Relaxed structures: Hf3SiNb2N6

A uniaxial stress strained Hf3SiNb2N6 along [11-20]. Positive strain is tensile. Indices refer to the conventional cell of the ordered crystal (P-3m1). The atoms and the rest of the lattice relaxed, so that the only stress is the imposed one.

Hf3SiNb2N6 (P-3m1), relaxed in PBEsol (VASP):
{"group": "P-3m1", "cell": {"a": 3.063, "c": 15.549}, "sites": [["Hf", "1a", 0, 0, 0], ["Hf", "2d", "1/3", "2/3", 0.6688], ["N", "2c", 0, 0, 0.2533], ["N", "2d", "1/3", "2/3", 0.4358], ["N", "2d", "1/3", "2/3", 0.9158], ["Nb", "2d", "1/3", "2/3", 0.1693], ["Si", "1b", 0, 0, 0.5]]}

Hf3SiNb2N6 (P-3m1), relaxed in TPSS (VASP):
{"group": "P-3m1", "cell": {"a": 3.101, "c": 15.685}, "sites": [["Hf", "1a", 0, 0, 0], ["Hf", "2d", "1/3", "2/3", 0.6673], ["N", "2c", 0, 0, 0.257], ["N", "2d", "1/3", "2/3", 0.4366], ["N", "2d", "1/3", "2/3", 0.9178], ["Nb", "2d", "1/3", "2/3", 0.1701], ["Si", "1b", 0, 0, 0.5]]}

Hf3SiNb2N6 (P-3m1), +0.5% uniaxial strain along [11-20], relaxed in PBEsol (VASP):
{"group": "C2/m", "cell": {"a": 5.304, "b": 3.079, "c": 15.506, "beta": 90.05}, "sites": [["Hf", "2a", 0, 0, 0], ["Hf", "4i", 0.1656, 0.5, 0.3309], ["N", "4i", 0.0007, 0, 0.7466], ["N", "4i", 0.1665, 0.5, 0.0843], ["N", "4i", 0.1679, 0.5, 0.5644], ["Nb", "4i", 0.167, 0.5, 0.8305], ["Si", "2c", 0, 0, 0.5]]}

Hf3SiNb2N6 (P-3m1), +1% uniaxial strain along [11-20], relaxed in PBEsol (VASP):
{"group": "C2/m", "cell": {"a": 5.303, "b": 3.094, "c": 15.464, "beta": 90.11}, "sites": [["Hf", "2a", 0, 0, 0], ["Hf", "4i", 0.1647, 0.5, 0.3307], ["N", "4i", 0.0014, 0, 0.7464], ["N", "4i", 0.1663, 0.5, 0.0843], ["N", "4i", 0.1691, 0.5, 0.5647], ["Nb", "4i", 0.1674, 0.5, 0.8303], ["Si", "2c", 0, 0, 0.5]]}

Hf3SiNb2N6 (P-3m1), +1.5% uniaxial strain along [11-20], relaxed in PBEsol (VASP):
{"group": "C2/m", "cell": {"a": 5.303, "b": 3.109, "c": 15.421, "beta": 90.17}, "sites": [["Hf", "2a", 0, 0, 0], ["Hf", "4i", 0.1639, 0.5, 0.3305], ["N", "4i", 0.0021, 0, 0.7462], ["N", "4i", 0.1661, 0.5, 0.0842], ["N", "4i", 0.1702, 0.5, 0.5649], ["Nb", "4i", 0.1677, 0.5, 0.8302], ["Si", "2c", 0, 0, 0.5]]}

Hf3SiNb2N6 (P-3m1), +1.5% uniaxial strain along [11-20], relaxed in TPSS (VASP):
{"group": "C2/m", "cell": {"a": 5.398, "b": 3.145, "c": 15.493, "beta": 90.1}, "sites": [["Hf", "2a", 0, 0, 0], ["Hf", "4i", 0.1646, 0.5, 0.3317], ["N", "4i", 0.0014, 0, 0.7419], ["N", "4i", 0.1663, 0.5, 0.0821], ["N", "4i", 0.1691, 0.5, 0.5646], ["Nb", "4i", 0.1675, 0.5, 0.8291], ["Si", "2c", 0, 0, 0.5]]}

Hf3SiNb2N6 (P-3m1), +1.5% uniaxial strain along [11-20], other dimensions held, relaxed in PBEsol (VASP):
{"group": "C2/m", "cell": {"a": 5.306, "b": 3.109, "c": 15.547, "beta": 90.0}, "sites": [["Hf", "2a", 0, 0, 0], ["Hf", "4i", 0.1629, 0.5, 0.6699], ["N", "4i", 0.0026, 0, 0.2534], ["N", "4i", 0.1659, 0.5, 0.9159], ["N", "4i", 0.1704, 0.5, 0.4351], ["Nb", "4i", 0.1681, 0.5, 0.1695], ["Si", "2c", 0, 0, 0.5]]}
